Cubic SrMnAl3 from first principles

This crystal was built from SrMnGa3 (Pm-3m) by replacing Ga by Al.

Method
We optimised the atoms and lattice with plane-wave r2SCAN, keeping the symmetry. For comparison we relaxed it with the hybrid HSE06, PBEsol and the machine-learned potential SevenNet-l3i5.

Computing times, on virtual CPUs of a shared AMD EPYC server
Method | k-points | One run
r2SCAN | 7×7×7 | 38 s on 1 CPU
PBEsol | 7×7×7 | 19 s on 1 CPU
r2SCAN (second run) | 7×7×7 | 15 s on 1 CPU
HSE06 | 7×7×7 | 75 s on 8 CPUs
SevenNet-l3i5 | n/a | under 1 s on 1 CPU
PBEsol+DMFT (w2dynamics) | 12×12×12 | not given
One run is the wall time to compute the 10-atom cell from scratch, at fixed geometry with those k-points, plus any analysis of its bands, orbitals and charges, which differs between methods. DMFT's k-points and times are for primitive cells, which can have fewer atoms, and one run covers its bands and all the iterations of its loop.

The properties listed below are for a state with no moment on Mn. The formation energy's elemental references include antiferromagnetic fcc Mn.

Structure
The crystal is cubic, Pm-3m (No. 221), with a = 4.664 Å. Its sites are Mn 1b (1/2, 1/2, 1/2); Al 3c (0, 1/2, 1/2); Sr 1a (0, 0, 0).

Properties
Formation energy (eV/atom): r2SCAN gives −0.152, HSE06 gives 0.094, PBEsol gives −0.205, SevenNet-l3i5 gives −0.098
Volume per atom (Å³): r2SCAN gives 20.29, HSE06 gives 19.86, PBEsol gives 19.93, SevenNet-l3i5 gives 20.94
Bulk modulus (GPa): r2SCAN gives 75, PBEsol gives 75, SevenNet-l3i5 gives 75
Shear modulus (GPa): r2SCAN gives 45, PBEsol gives 44, SevenNet-l3i5 gives 23
Debye temperature from elasticity (K): r2SCAN gives 424, PBEsol gives 417, SevenNet-l3i5 gives 310

It has no band gap in r2SCAN. It has none in HSE06 either. Dynamical mean-field theory (PBEsol+DMFT in w2dynamics; U = 6 eV and J = 0.76 eV on Mn d) describes the paramagnet at 600 K. Such results depend on U and J. The paramagnet is a Fermi liquid. It has a mass enhancement of 1.1 and no large unscreened d moment.

Stability
At 0 K, PBEsol finds no imaginary vibration at the zone centre, though SevenNet-l3i5 finds it unstable, with imaginary vibration at the zone centre (down to 88i cm⁻¹).